Relaxed structures: Ca2Cu4Ga3Si

The amount of Au in Ca2Cu4Ga3Si was varied, by putting it in place of one Cu atom (site 1 of 3) in cells of 20 and 10 atoms. In each cell the atoms and the lattice relaxed.

Ca2Cu4Ga3Si (P-4m2), relaxed in PBEsol:
{"group": "P-4m2", "cell": {"a": 4.106, "c": 9.943}, "sites": [["Ca", "2g", 0, 0.5, 0.7495], ["Cu", "1a", 0, 0, 0], ["Cu", "1b", 0.5, 0.5, 0], ["Cu", "2g", 0, 0.5, 0.371], ["Ga", "1c", 0.5, 0.5, 0.5], ["Ga", "2g", 0, 0.5, 0.1275], ["Si", "1d", 0, 0, 0.5]]}

Ca2Cu4Ga3Si (P-4m2), relaxed in r2SCAN+SOC:
{"group": "P-4m2", "cell": {"a": 4.128, "c": 10.012}, "sites": [["Ca", "2g", 0, 0.5, 0.7494], ["Cu", "1a", 0, 0, 0], ["Cu", "1b", 0.5, 0.5, 0], ["Cu", "2g", 0, 0.5, 0.3715], ["Ga", "1c", 0.5, 0.5, 0.5], ["Ga", "2g", 0, 0.5, 0.1267], ["Si", "1d", 0, 0, 0.5]]}

Ca2Cu4Ga3Si (P-4m2), relaxed in HSE12s:
{"group": "P-4m2", "cell": {"a": 4.198, "c": 10.095}, "sites": [["Ca", "2g", 0, 0.5, 0.7481], ["Cu", "1a", 0, 0, 0], ["Cu", "1b", 0.5, 0.5, 0], ["Cu", "2g", 0, 0.5, 0.3699], ["Ga", "1c", 0.5, 0.5, 0.5], ["Ga", "2g", 0, 0.5, 0.124], ["Si", "1d", 0, 0, 0.5]]}

Ca2Cu4Ga3Si (P-4m2), relaxed in HSE06:
{"group": "P-4m2", "cell": {"a": 4.186, "c": 10.066}, "sites": [["Ca", "2g", 0, 0.5, 0.7481], ["Cu", "1a", 0, 0, 0], ["Cu", "1b", 0.5, 0.5, 0], ["Cu", "2g", 0, 0.5, 0.3704], ["Ga", "1c", 0.5, 0.5, 0.5], ["Ga", "2g", 0, 0.5, 0.1247], ["Si", "1d", 0, 0, 0.5]]}

Au substituting for Cu (site 1 of 3) in Ca2Cu4Ga3Si (P-4m2), 12.5% Au, relaxed in r2SCAN:
{"group": "I-42m", "cell": {"a": 5.845, "c": 20.325}, "sites": [["Au", "2a", 0, 0, 0], ["Ca", "8i", 0.2473, 0.2473, 0.8726], ["Cu", "2b", 0, 0, 0.5], ["Cu", "4c", 0, 0.5, 0], ["Cu", "8i", 0.2491, 0.2491, 0.6869], ["Ga", "4d", 0, 0.5, 0.25], ["Ga", "8i", 0.2375, 0.2375, 0.5666], ["Si", "4e", 0, 0, 0.2498]]}

Au substituting for Cu (site 1 of 3) in Ca2Cu4Ga3Si (P-4m2), 12.5% Au, relaxed in PBEsol:
{"group": "I-42m", "cell": {"a": 5.799, "c": 20.258}, "sites": [["Au", "2a", 0, 0, 0], ["Ca", "8i", 0.2474, 0.2474, 0.8725], ["Cu", "2b", 0, 0, 0.5], ["Cu", "4c", 0, 0.5, 0], ["Cu", "8i", 0.2492, 0.2492, 0.6866], ["Ga", "4d", 0, 0.5, 0.25], ["Ga", "8i", 0.2376, 0.2376, 0.5673], ["Si", "4e", 0, 0, 0.2498]]}

Au substituting for Cu (site 1 of 3) in Ca2Cu4Ga3Si (P-4m2), 12.5% Au, relaxed in r2SCAN+SOC:
{"group": "I-42m", "cell": {"a": 5.844, "c": 20.313}, "sites": [["Au", "2a", 0, 0, 0], ["Ca", "8i", 0.2474, 0.2474, 0.8728], ["Cu", "2b", 0, 0, 0.5], ["Cu", "4c", 0, 0.5, 0], ["Cu", "8i", 0.249, 0.249, 0.6869], ["Ga", "4d", 0, 0.5, 0.25], ["Ga", "8i", 0.2383, 0.2383, 0.5666], ["Si", "4e", 0, 0, 0.2497]]}

Au substituting for Cu (site 1 of 3) in Ca2Cu4Ga3Si (P-4m2), 12.5% Au, relaxed in HSE12s:
{"group": "I-42m", "cell": {"a": 5.902, "c": 20.647}, "sites": [["Au", "2a", 0, 0, 0], ["Ca", "8i", 0.2481, 0.2481, 0.8723], ["Cu", "2b", 0, 0, 0.5], ["Cu", "4c", 0, 0.5, 0], ["Cu", "8i", 0.2488, 0.2488, 0.686], ["Ga", "4d", 0, 0.5, 0.25], ["Ga", "8i", 0.2399, 0.2399, 0.5658], ["Si", "4e", 0, 0, 0.2495]]}

Au substituting for Cu (site 1 of 3) in Ca2Cu4Ga3Si (P-4m2), 12.5% Au, relaxed in HSE06:
{"group": "I-42m", "cell": {"a": 5.889, "c": 20.572}, "sites": [["Au", "2a", 0, 0, 0], ["Ca", "8i", 0.2478, 0.2478, 0.8723], ["Cu", "2b", 0, 0, 0.5], ["Cu", "4c", 0, 0.5, 0], ["Cu", "8i", 0.2489, 0.2489, 0.6863], ["Ga", "4d", 0, 0.5, 0.25], ["Ga", "8i", 0.2389, 0.2389, 0.5661], ["Si", "4e", 0, 0, 0.2496]]}

Au substituting for Cu (site 1 of 3) in Ca2Cu4Ga3Si (P-4m2), 25% Au, relaxed in r2SCAN:
10
Lattice="0 4.1694 0 -4.1694 0 0 0 0 10.1981" pbc="T T T"
Au 0 0 0
Cu -2.085 2.085 0
Ga -2.085 0 1.437
Ca 0 2.085 2.624
Cu -2.085 0 3.852
Si 0 0 5.099
Ga -2.085 2.085 5.099
Cu 0 2.085 6.346
Ca -2.085 0 7.574
Ga 0 2.085 8.761

Au substituting for Cu (site 1 of 3) in Ca2Cu4Ga3Si (P-4m2), 25% Au, relaxed in PBEsol:
10
Lattice="0 4.129 0 -4.129 0 0 0 0 10.1972" pbc="T T T"
Au 0 0 0
Cu -2.064 2.064 0
Ga -2.064 0 1.454
Ca 0 2.064 2.629
Cu -2.064 0 3.843
Si 0 0 5.099
Ga -2.064 2.064 5.099
Cu 0 2.064 6.354
Ca -2.064 0 7.569
Ga 0 2.064 8.743

Au substituting for Cu (site 1 of 3) in Ca2Cu4Ga3Si (P-4m2), 25% Au, relaxed in r2SCAN+SOC:
10
Lattice="0 4.1634 0 -4.1634 0 0 0 0 10.2018" pbc="T T T"
Au 0 0 0
Cu -2.082 2.082 0
Ga -2.082 0 1.434
Ca 0 2.082 2.62
Cu -2.082 0 3.849
Si 0 0 5.101
Ga -2.082 2.082 5.101
Cu 0 2.082 6.353
Ca -2.082 0 7.582
Ga 0 2.082 8.768

Au substituting for Cu (site 1 of 3) in Ca2Cu4Ga3Si (P-4m2), 25% Au, relaxed in HSE12s:
10
Lattice="0 4.2252 0 -4.2252 0 0 0 0 10.2814" pbc="T T T"
Au 0 0 0
Cu -2.113 2.113 0
Ga -2.113 0 1.416
Ca 0 2.113 2.644
Cu -2.113 0 3.865
Si 0 0 5.141
Ga -2.113 2.113 5.141
Cu 0 2.113 6.417
Ca -2.113 0 7.638
Ga 0 2.113 8.866

Au substituting for Cu (site 1 of 3) in Ca2Cu4Ga3Si (P-4m2), 25% Au, relaxed in HSE06:
10
Lattice="0 4.2214 0 -4.2214 0 0 0 0 10.2308" pbc="T T T"
Au 0 0 0
Cu -2.111 2.111 0
Ga -2.111 0 1.412
Ca 0 2.111 2.629
Cu -2.111 0 3.853
Si 0 0 5.115
Ga -2.111 2.111 5.115
Cu 0 2.111 6.378
Ca -2.111 0 7.601
Ga 0 2.111 8.819
